Orthorhombic Fe2NbGe2 from first principles

The starting structure is that of Fe2HfSi2 (Pbcm), with Hf replaced by Nb, and Si replaced by Ge.

Method
VASP relaxed the atoms and the lattice in PBE, with PBE PAW potentials (Fe_pv, Ge_d, Nb_pv), a 520 eV cutoff, Gaussian smearing of 0.1 eV and 4×4×5 k-points along the computed cell's own vectors. The spins are collinear and spin–orbit coupling is left out, so no moment has an orbital part. An atom's moment is the part within a sphere round it, so the atoms' moments needn't add up to the cell's. In a test, such moments on V to Ni lay typically 0.2 to 0.4 μB from measured ordered moments. In a test, a search of spin orders like the one below ended with antiparallel spins for three in four known antiferromagnets, and with parallel ones for seven in eight ferromagnets.

Computing times, on virtual CPUs of a shared server
Method | k-points | Work | Runs | Total CPU time
PBE (VASP) | 4×4×5 | 1 cell of 20 atoms, relaxed | 6 | 21 h
A total includes any relaxation, mostly from another method's geometry, and further runs for band edges, spin states, other properties or references, whose cells and meshes can differ.

A machine-learned potential finds that the relaxed structure, once disturbed, distorts and gains about 14 meV per atom or more. The PBE formation energy is against the pure elements, each relaxed by the same method, and has no fitted corrections. In a test on known compounds, such values lay typically 0.05 eV per atom from measured enthalpies, and over 0.18 in one case of ten. It doesn't show whether the crystal is stable against other compounds.

Structure
The crystal is orthorhombic, Pbcm (No. 57), with a = 7.498 Å, b = 7.266 Å, c = 5.105 Å. These and the sites are of the conventional cell, and the computed one has 20 atoms.

Element | Site | Position | Spin moment in PBE (μB)
Fe | 4d | 0.1120, 0.4864, 1/4 | 0.93
Fe | 4c | 0.6230, 1/4, 0 | 1.93
Ge | 4d | 0.4212, 0.4511, 1/4 | −0.05
Ge | 4c | 0.0490, 3/4, 0 | −0.05
Nb | 4d | 0.2544, 0.1154, 1/4 | 0.16

Results
Property | Method and value
Net spin moment of the 20-atom cell | PBE gives 11.55 μB
Formation energy | PBE gives −0.180 eV/atom
Volume | PBE gives 13.91 Å³ per atom

In PBE the state given has parallel spins, and no gap or one of under 0.1 eV. Its spins started with sizes of 3 μB on Fe. The crystal was first relaxed from a start with parallel spins, and two other patterns of signs were then tried at that geometry. The first state is the one given. The nearest other had antiparallel spins that cancel, and lay 74 meV per atom of Fe above it. An order that wasn't tried may lie lower. The relaxation kept the symmetry of the atoms and their starting spins. Any distortions of under 0.02 Å were then averaged out.